Relaxed structures: MgCdSSe

A uniaxial stress strained MgCdSSe along [11-20]. Positive strain is tensile. Indices refer to the conventional cell of the ordered crystal (R3m). The atoms and the rest of the lattice relaxed, so that the only stress is the imposed one.

MgCdSSe (R3m), +0.75% uniaxial strain along [11-20], relaxed in PBEsol (VASP):
{"group": "Cm", "cell": {"a": 7.184, "b": 4.195, "c": 7.146, "beta": 109.25}, "sites": [["Cd", "2a", 0.4976, 0.5, 0.9912], ["Mg", "2a", 0.0031, 0.5, 0.5079], ["S", "2a", 0.1227, 0.5, 0.8696], ["Se", "2a", 0.1265, 0, 0.3813]]}

MgCdSSe (R3m), +1.5% uniaxial strain along [11-20], relaxed in PBEsol (VASP):
{"group": "Cm", "cell": {"a": 7.157, "b": 4.226, "c": 7.119, "beta": 108.9}, "sites": [["Cd", "2a", 0.4981, 0.5, 0.9908], ["Mg", "2a", 0.0034, 0.5, 0.5076], ["S", "2a", 0.1224, 0.5, 0.8699], ["Se", "2a", 0.1261, 0, 0.3817]]}

MgCdSSe (R3m), +2.25% uniaxial strain along [11-20], relaxed in PBEsol (VASP):
{"group": "Cm", "cell": {"a": 7.128, "b": 4.257, "c": 7.091, "beta": 108.54}, "sites": [["Cd", "2a", 0.0015, 0, 0.0096], ["Mg", "2a", 0.4962, 0, 0.4928], ["S", "2a", 0.378, 0, 0.1297], ["Se", "2a", 0.3743, 0.5, 0.6179]]}

MgCdSSe (R3m), +2.25% uniaxial strain along [11-20], other dimensions held, relaxed in PBEsol (VASP):
{"group": "Cm", "cell": {"a": 7.212, "b": 4.257, "c": 7.173, "beta": 109.58}, "sites": [["Cd", "2a", 0.0014, 0, 0.0096], ["Mg", "2a", 0.4964, 0, 0.4927], ["S", "2a", 0.3778, 0, 0.1297], ["Se", "2a", 0.3744, 0.5, 0.618]]}
